Relaxed structures: W

In pure W, a fraction x of the W atoms was replaced by Au. Every composition used one cell of 4 atoms, and the atoms and the lattice relaxed.

W3Au (Fm-3m), unstable to distortion according to a learned potential, relaxed in r2SCAN (VASP):
{"group": "Fm-3m", "cell": {"a": 6.396}, "sites": [["Au", "4a", 0, 0, 0], ["W", "4b", 0, 0, 0.5], ["W", "8c", 0.25, 0.25, 0.25]]}

WAu (Pm-3m), relaxed in r2SCAN (VASP):
{"group": "Pm-3m", "cell": {"a": 3.214}, "sites": [["Au", "1a", 0, 0, 0], ["W", "1b", 0.5, 0.5, 0.5]]}

WAu3 (Fm-3m), unstable to distortion according to a learned potential, relaxed in r2SCAN (VASP):
{"group": "Fm-3m", "cell": {"a": 6.475}, "sites": [["Au", "4a", 0, 0, 0], ["Au", "8c", 0.25, 0.25, 0.25], ["W", "4b", 0, 0, 0.5]]}

WAu3 (Fm-3m), unstable to distortion according to a learned potential, relaxed in PBEsol (GPAW):
{"group": "Fm-3m", "cell": {"a": 6.451}, "sites": [["Au", "4a", 0, 0, 0], ["Au", "8c", 0.25, 0.25, 0.25], ["W", "4b", 0, 0, 0.5]]}
